Relaxed structures: InGa6AlN8

One point defect at a time was put into InGa6AlN8: N vacancy (site 3 of 8); N interstitial. The perfect cell has 48 atoms. Its lattice was held, and the atoms relaxed.

InGa6AlN8 (P3m1), relaxed in r2SCAN:
{"group": "P3m1", "cell": {"a": 3.213, "c": 21.017}, "sites": [["Al", "1b", "1/3", "2/3", 0.3723], ["Ga", "1b", "1/3", "2/3", 0.1292], ["Ga", "1b", "1/3", "2/3", 0.6152], ["Ga", "1b", "1/3", "2/3", 0.8837], ["Ga", "1c", "2/3", "1/3", 0.0064], ["Ga", "1c", "2/3", "1/3", 0.252], ["Ga", "1c", "2/3", "1/3", 0.4922], ["In", "1c", "2/3", "1/3", 0.7487], ["N", "1b", "1/3", "2/3", 0.0364], ["N", "1b", "1/3", "2/3", 0.2825], ["N", "1b", "1/3", "2/3", 0.5223], ["N", "1b", "1/3", "2/3", 0.7921], ["N", "1c", "2/3", "1/3", 0.1592], ["N", "1c", "2/3", "1/3", 0.3992], ["N", "1c", "2/3", "1/3", 0.6451], ["N", "1c", "2/3", "1/3", 0.9135]]}

InGa6AlN8 (P3m1), relaxed in PBEsol:
{"group": "P3m1", "cell": {"a": 3.213, "c": 21.014}, "sites": [["Al", "1c", "2/3", "1/3", 0.6275], ["Ga", "1b", "1/3", "2/3", 0.5076], ["Ga", "1b", "1/3", "2/3", 0.7481], ["Ga", "1b", "1/3", "2/3", 0.9937], ["Ga", "1c", "2/3", "1/3", 0.1165], ["Ga", "1c", "2/3", "1/3", 0.3846], ["Ga", "1c", "2/3", "1/3", 0.8709], ["In", "1b", "1/3", "2/3", 0.2514], ["N", "1b", "1/3", "2/3", 0.0866], ["N", "1b", "1/3", "2/3", 0.3548], ["N", "1b", "1/3", "2/3", 0.6006], ["N", "1b", "1/3", "2/3", 0.8409], ["N", "1c", "2/3", "1/3", 0.2081], ["N", "1c", "2/3", "1/3", 0.4775], ["N", "1c", "2/3", "1/3", 0.7175], ["N", "1c", "2/3", "1/3", 0.9637]]}

InGa6AlN8 (P3m1), relaxed in r2SCAN+D3(BJ)-ATM:
{"group": "P3m1", "cell": {"a": 3.206, "c": 20.973}, "sites": [["Al", "1c", "2/3", "1/3", 0.6277], ["Ga", "1b", "1/3", "2/3", 0.5078], ["Ga", "1b", "1/3", "2/3", 0.748], ["Ga", "1b", "1/3", "2/3", 0.9936], ["Ga", "1c", "2/3", "1/3", 0.1163], ["Ga", "1c", "2/3", "1/3", 0.3849], ["Ga", "1c", "2/3", "1/3", 0.8708], ["In", "1b", "1/3", "2/3", 0.2513], ["N", "1b", "1/3", "2/3", 0.0864], ["N", "1b", "1/3", "2/3", 0.355], ["N", "1b", "1/3", "2/3", 0.6009], ["N", "1b", "1/3", "2/3", 0.8408], ["N", "1c", "2/3", "1/3", 0.2078], ["N", "1c", "2/3", "1/3", 0.4777], ["N", "1c", "2/3", "1/3", 0.7175], ["N", "1c", "2/3", "1/3", 0.9636]]}

A neutral N vacancy (site 3 of 8) in InGa6AlN8 (P3m1), 48-atom cell, spin-polarized, relaxed in r2SCAN:
{"group": "P31m", "cell": {"a": 5.566, "c": 21.017}, "sites": [["Al", "1a", 0, 0, 0.3722], ["Al", "2b", "1/3", "2/3", 0.3733], ["Ga", "1a", 0, 0, 0.1296], ["Ga", "1a", 0, 0, 0.613], ["Ga", "1a", 0, 0, 0.8836], ["Ga", "2b", "1/3", "2/3", 0.1294], ["Ga", "2b", "1/3", "2/3", 0.6142], ["Ga", "2b", "1/3", "2/3", 0.8836], ["Ga", "3c", 0, 0.3239, 0.493], ["Ga", "3c", 0, 0.3333, 0.0065], ["Ga", "3c", 0, 0.3336, 0.2524], ["In", "3c", 0, 0.3329, 0.7483], ["N", "1a", 0, 0, 0.0368], ["N", "1a", 0, 0, 0.2827], ["N", "1a", 0, 0, 0.7921], ["N", "2b", "1/3", "2/3", 0.0367], ["N", "2b", "1/3", "2/3", 0.2835], ["N", "2b", "1/3", "2/3", 0.5216], ["N", "2b", "1/3", "2/3", 0.7919], ["N", "3c", 0, 0.3314, 0.3996], ["N", "3c", 0, 0.3314, 0.6431], ["N", "3c", 0, 0.3333, 0.9137], ["N", "3c", 0, 0.3336, 0.1597]]}

A neutral N vacancy (site 3 of 8) in InGa6AlN8 (P3m1), 48-atom cell, spin-polarized, relaxed in PBEsol:
{"group": "P31m", "cell": {"a": 5.565, "c": 21.014}, "sites": [["Al", "1a", 0, 0, 0.3724], ["Al", "2b", "1/3", "2/3", 0.3737], ["Ga", "1a", 0, 0, 0.1295], ["Ga", "1a", 0, 0, 0.6129], ["Ga", "1a", 0, 0, 0.8834], ["Ga", "2b", "1/3", "2/3", 0.1294], ["Ga", "2b", "1/3", "2/3", 0.6144], ["Ga", "2b", "1/3", "2/3", 0.8833], ["Ga", "3c", 0, 0.3228, 0.4934], ["Ga", "3c", 0, 0.3333, 0.0063], ["Ga", "3c", 0, 0.3337, 0.2524], ["In", "3c", 0, 0.3327, 0.748], ["N", "1a", 0, 0, 0.0367], ["N", "1a", 0, 0, 0.2826], ["N", "1a", 0, 0, 0.7918], ["N", "2b", "1/3", "2/3", 0.0366], ["N", "2b", "1/3", "2/3", 0.2836], ["N", "2b", "1/3", "2/3", 0.5217], ["N", "2b", "1/3", "2/3", 0.7916], ["N", "3c", 0, 0.3311, 0.4], ["N", "3c", 0, 0.3314, 0.6432], ["N", "3c", 0, 0.3334, 0.9135], ["N", "3c", 0, 0.3336, 0.1597]]}

A neutral N vacancy (site 3 of 8) in InGa6AlN8 (P3m1), 48-atom cell, spin-polarized, relaxed in r2SCAN+D3(BJ)-ATM:
{"group": "P31m", "cell": {"a": 5.554, "c": 20.973}, "sites": [["Al", "1a", 0, 0, 0.3723], ["Al", "2b", "1/3", "2/3", 0.3735], ["Ga", "1a", 0, 0, 0.1296], ["Ga", "1a", 0, 0, 0.6125], ["Ga", "1a", 0, 0, 0.8836], ["Ga", "2b", "1/3", "2/3", 0.1294], ["Ga", "2b", "1/3", "2/3", 0.6142], ["Ga", "2b", "1/3", "2/3", 0.8835], ["Ga", "3c", 0, 0.3231, 0.4931], ["Ga", "3c", 0, 0.3333, 0.0065], ["Ga", "3c", 0, 0.3337, 0.2525], ["In", "3c", 0, 0.3328, 0.7481], ["N", "1a", 0, 0, 0.0368], ["N", "1a", 0, 0, 0.2828], ["N", "1a", 0, 0, 0.7921], ["N", "2b", "1/3", "2/3", 0.0367], ["N", "2b", "1/3", "2/3", 0.2836], ["N", "2b", "1/3", "2/3", 0.5216], ["N", "2b", "1/3", "2/3", 0.7918], ["N", "3c", 0, 0.3312, 0.643], ["N", "3c", 0, 0.3313, 0.3997], ["N", "3c", 0, 0.3334, 0.9137], ["N", "3c", 0, 0.3336, 0.1598]]}

A neutral N interstitial in InGa6AlN8 (P3m1), 48-atom cell, spin-polarized, relaxed in r2SCAN:
49
Lattice="4.8202 2.783 0 0 -5.5659 0 0 0 -21.0166" pbc="T T T"
N 3.186 -3.72 -19.267
N 1.569 -0.956 -19.267
N 4.784 -0.944 -19.171
Ga 3.132 -1.895 -18.607
Ga 1.626 0.879 -18.642
Ga 4.781 0.961 -18.607
N 1.707 0.832 -16.75
N 3.078 -1.912 -16.683
N 4.769 1.017 -16.683
In 0.001 -3.749 -16.197
In 3.156 -3.712 -15.664
In 1.546 -0.934 -15.664
N 0.516 -4.046 -14.172
N 1.592 -1.034 -13.483
N 3.266 1.865 -13.483
N 4.477 -0.767 -13.245
Ga 1.776 0.792 -12.92
Ga 3.075 -1.958 -12.761
Ga 4.807 1.043 -12.761
N 1.562 -4.65 -10.967
N 3.135 -1.878 -10.83
N 4.768 0.95 -10.83
Ga 4.774 -0.939 -10.303
Ga 3.141 -3.725 -10.235
Ga 1.551 -0.914 -10.235
N 3.152 -3.726 -8.303
N 1.557 -0.923 -8.303
N 4.778 -0.941 -8.341
Al 3.167 -1.862 -7.774
Al 4.77 0.914 -7.774
Al 1.551 -4.644 -7.75
N 1.557 -4.648 -5.881
N 3.168 -1.865 -5.897
N 4.773 0.915 -5.897
Ga 3.168 -3.72 -5.264
Ga 1.56 -0.94 -5.264
Ga 4.771 -0.937 -5.263
N 3.171 -3.723 -3.325
N 1.564 -0.941 -3.325
N 4.777 -0.94 -3.331
Ga 1.56 -4.649 -2.71
Ga 3.175 -1.866 -2.712
Ga 4.777 0.909 -2.712
N 1.561 -4.649 -0.77
N 3.183 -1.865 -0.776
N 4.781 0.902 -0.776
Ga 3.178 -3.723 -0.176
Ga 1.567 -0.948 -0.176
Ga 4.78 -0.942 -0.12

A neutral N interstitial in InGa6AlN8 (P3m1), 48-atom cell, spin-polarized, relaxed in PBEsol:
49
Lattice="4.8193 2.7824 0 0 -5.5649 0 0 0 -21.0141" pbc="T T T"
N 1.597 -0.971 -19.257
N 3.213 1.828 -19.257
N 4.813 -0.962 -19.169
Ga 3.167 -1.908 -18.6
Ga 1.651 0.864 -18.631
Ga 4.809 0.937 -18.6
N 3.13 -1.935 -16.677
N 1.748 0.808 -16.733
N 4.814 0.982 -16.677
In 0.047 -3.775 -16.155
In 1.597 -0.967 -15.665
In 3.209 1.826 -15.665
N 0.48 -4.025 -14.106
N 3.229 -3.66 -13.498
N 1.538 -1.023 -13.498
N 4.374 -0.708 -13.286
Ga 1.765 0.798 -12.924
Ga 3.026 -1.93 -12.761
Ga 4.758 1.07 -12.761
N 1.54 -4.637 -10.977
N 3.103 -1.863 -10.832
N 4.739 0.97 -10.832
Ga 4.749 -0.924 -10.327
Ga 3.112 -3.71 -10.235
Ga 1.523 -0.897 -10.235
N 4.763 -0.933 -8.357
N 3.135 -3.717 -8.305
N 1.541 -0.914 -8.305
Al 1.534 -4.633 -7.754
Al 3.155 -1.852 -7.781
Al 4.755 0.919 -7.781
N 1.551 -4.643 -5.88
N 3.163 -1.861 -5.898
N 4.767 0.917 -5.898
Ga 3.163 -3.717 -5.266
Ga 1.555 -0.938 -5.266
Ga 4.765 -0.934 -5.263
N 3.176 -3.726 -3.325
N 1.569 -0.945 -3.325
N 4.782 -0.944 -3.329
Ga 1.567 -4.652 -2.71
Ga 3.181 -1.87 -2.71
Ga 4.783 0.906 -2.71
N 3.199 -1.875 -0.772
N 1.579 0.906 -0.767
N 4.797 0.893 -0.772
Ga 1.585 -0.958 -0.171
Ga 3.196 1.832 -0.171
Ga 4.798 -0.953 -0.119

A neutral N interstitial in InGa6AlN8 (P3m1), 48-atom cell, spin-polarized, relaxed in r2SCAN+D3(BJ)-ATM:
49
Lattice="4.8096 2.7768 0 0 -5.5536 0 0 0 -20.9728" pbc="T T T"
N 3.176 -3.71 -19.229
N 1.562 -0.952 -19.229
N 4.77 -0.941 -19.13
Ga 3.122 -1.89 -18.568
Ga 1.62 0.878 -18.605
Ga 4.768 0.962 -18.568
N 1.702 0.831 -16.718
N 3.064 -1.907 -16.648
N 4.755 1.02 -16.648
In 4.806 -0.961 -16.17
In 3.144 -3.702 -15.627
In 1.539 -0.928 -15.627
N 0.52 -4.041 -14.151
N 1.593 -1.034 -13.453
N 3.263 1.857 -13.453
N 4.478 -0.772 -13.216
Ga 1.774 0.789 -12.89
Ga 3.074 -1.957 -12.733
Ga 4.802 1.036 -12.733
N 1.56 -4.641 -10.943
N 3.13 -1.874 -10.806
N 4.759 0.946 -10.806
Ga 4.766 -0.938 -10.281
Ga 3.136 -3.719 -10.212
Ga 1.549 -0.913 -10.212
N 3.146 -3.719 -8.284
N 1.555 -0.922 -8.284
N 4.769 -0.94 -8.323
Al 3.162 -1.858 -7.757
Al 4.76 0.911 -7.757
Al 1.548 -4.634 -7.733
N 1.554 -4.637 -5.868
N 3.161 -1.861 -5.884
N 4.763 0.913 -5.884
Ga 3.161 -3.712 -5.253
Ga 1.556 -0.938 -5.253
Ga 4.761 -0.935 -5.253
N 3.163 -3.715 -3.318
N 1.559 -0.939 -3.318
N 4.766 -0.938 -3.325
Ga 1.555 -4.638 -2.705
Ga 3.168 -1.861 -2.707
Ga 4.766 0.907 -2.707
N 1.555 -4.638 -0.768
N 3.175 -1.86 -0.775
N 4.768 0.901 -0.775
Ga 3.17 -3.714 -0.177
Ga 1.562 -0.945 -0.177
Ga 4.767 -0.939 -0.119
